Relaxed structures: Pb2ZrTiO6

Films of Pb2ZrTiO6 with (010) faces were cut to different thicknesses. Each has the bulk's composition, and bare surfaces. Indices refer to the conventional cell of the ordered crystal (Amm2). On the tetragonal axes of the simpler crystal in which Ti and Zr aren't told apart, (010) is of the type {100}. The in-plane lattice was held at the bulk's, and all atoms relaxed.

Pb2ZrTiO6 (Amm2), relaxed in PBE (Quantum ESPRESSO):
{"group": "Amm2", "cell": {"a": 4.014, "b": 8.007, "c": 8.983}, "sites": [["O", "2a", 0, 0, 0.5191], ["O", "2a", 0, 0, 0.9994], ["O", "2b", 0.5, 0, 0.2507], ["O", "2b", 0.5, 0, 0.7558], ["O", "4e", 0.5, 0.2387, 0.0057], ["Pb", "4d", 0, 0.2305, 0.1779], ["Ti", "2b", 0.5, 0, 0.9503], ["Zr", "2b", 0.5, 0, 0.4672]]}

The (010) surface of Pb2ZrTiO6 (Amm2), 8.0 Å film, relaxed in PBE (Quantum ESPRESSO):
20
Lattice="8.9699 0 0 0 4.0154 0 0 0 20.8482" pbc="T T F"
Pb 3.215 0 6.509
O 4.477 2.008 6.588
O 0.008 0 8.107
O 4.463 0 8.424
O 2.076 2.008 8.426
Ti 5.03 2.008 8.374
O 6.778 2.008 8.477
Zr 0.017 2.008 8.565
Pb 2.608 0 9.932
O 4.427 2.008 10.296
O 8.912 2.008 10.552
Pb 7.093 0 10.916
Zr 4.502 2.008 12.283
O 8.948 0 12.424
O 2.294 2.008 12.371
O 6.561 2.008 12.423
Ti 0.545 2.008 12.474
O 4.493 0 12.741
Pb 7.7 0 14.339
O 8.962 2.008 14.26

The (010) surface of Pb2ZrTiO6 (Amm2), 12.0 Å film, relaxed in PBE (Quantum ESPRESSO):
30
Lattice="8.9699 0 0 0 4.0154 0 0 0 24.8623" pbc="T T F"
Pb 3.201 0 6.639
O 4.592 2.008 6.69
O 2.049 2.008 8.087
O 8.797 0 8.177
O 4.499 0 8.548
Zr 0.121 2.008 8.485
Ti 5.032 2.008 8.454
O 6.788 2.008 8.704
Pb 2.831 0 10.258
O 4.274 2.008 10.359
O 0.04 2.008 10.498
Pb 7.295 0 10.565
O 4.241 0 12.431
O 8.956 0 12.431
Ti 0.448 2.008 12.431
O 2.178 2.008 12.431
Zr 4.688 2.008 12.431
O 6.66 2.008 12.431
Pb 7.295 0 14.298
O 0.04 2.008 14.364
O 4.274 2.008 14.503
Pb 2.831 0 14.604
O 6.788 2.008 16.158
O 4.499 0 16.314
Zr 0.121 2.008 16.378
Ti 5.032 2.008 16.408
O 8.797 0 16.686
O 2.049 2.008 16.776
Pb 3.201 0 18.223
O 4.592 2.008 18.173
